Relaxed structures: TaOS

Hydrostatic pressure was applied to TaOS. The atoms and the lattice relaxed at each pressure.

TaOS (Pmn21), at 1.5 GPa, relaxed in PBEsol (GPAW):
{"group": "Pmn2_1", "cell": {"a": 3.094, "b": 5.634, "c": 5.187}, "sites": [["O", "2a", 0, 0.4333, 0.2612], ["S", "2a", 0, 0.0697, 0.7332], ["Ta", "2a", 0, 0.6951, 0.0056]]}

TaOS (Pmn21), at 3 GPa, relaxed in PBEsol (GPAW):
{"group": "Pmn2_1", "cell": {"a": 3.088, "b": 5.624, "c": 5.142}, "sites": [["O", "2a", 0, 0.4301, 0.2574], ["S", "2a", 0, 0.0729, 0.7389], ["Ta", "2a", 0, 0.6957, 0.0037]]}

TaOS (Pmn21), at 6 GPa, relaxed in PBEsol (GPAW):
{"group": "Pmn2_1", "cell": {"a": 3.074, "b": 5.604, "c": 5.064}, "sites": [["O", "2a", 0, 0.4241, 0.2504], ["S", "2a", 0, 0.0783, 0.7484], ["Ta", "2a", 0, 0.6966, 0.0012]]}
